Computed properties of Hg3ZnSTeSe2 (Amm2)

This crystal was derived from Cd3ZnSTe3 (Amm2; itself made from CdTe by substitution) by replacing 66.7% of the Te by Se in an ordered pattern, then replacing Cd by Hg.

How was it computed?
PBEsol: plane-wave DFT (VASP), gave the structure
PET-OMAD-S: machine-learned potential, relaxed for itself
r2SCAN: meta-GGA DFT (GPAW), relaxed for itself
HSE06: hybrid DFT (VASP), relaxed for itself

Computing times, on virtual CPUs of a shared Intel Xeon server
Method | k-points | One run
PBEsol (VASP) | 6×3×3 | not given
r2SCAN (GPAW) | 6×3×3 | 4.7 min on 4 CPUs
B1WC (VASP) | 4×2×2 | not given
HSE06 (VASP) | 4×2×2 | not given
PET-OMAD-S | n/a | under 1 s on 1 CPU
One run is the wall time to compute the 8-atom cell from scratch, at fixed geometry with those k-points, plus any analysis of its bands, orbitals and charges, which differs between methods. Semilocal runs correct the energies, forces and stresses of B1WC (VASP) and HSE06 (VASP) for a coarse k-mesh, and a single run's time leaves them out.

The formation energy's elemental references include the S8 molecule.

Where are the atoms?
The crystal is orthorhombic (Amm2). Its primitive cell in extended XYZ format, in Å:
8
Lattice="4.2383 0 0 0 4.2951 6.0897 0 -4.2951 6.0897" pbc="T T T"
S 2.119 0 1.39
Zn 0 0 0.125
Hg 0 0 5.896
Hg 2.119 1.996 3.045
Hg 2.119 -1.996 3.045
Se 0 -2.304 4.659
Se 0 2.304 4.659
Te 2.119 0 7.63

Zn has 2 S at 2.47 and 2 Se at 2.53 Å.

What is known of its stability?
At 0 K, PBEsol finds a vibration that is very soft or unstable.

What does the calculation predict?
Method | Formation energy (eV/atom) | Volume per atom (Å³) | Highest TO phonon at Γ (cm⁻¹)
PBEsol | −0.233 | 27.71 | 230
PET-OMAD-S | −0.240 | 27.58 | 232
r2SCAN | −0.337 | 28.36 | 226
HSE06 | −0.349 | 28.45 | n/a

It has no band gap in PBEsol. The force field Stillinger-Weber disagrees on the highest TO phonon at Γ, giving 393 cm⁻¹. VdW-DF2 in the program VASP disagrees on the volume per atom, giving 32.40 Å³.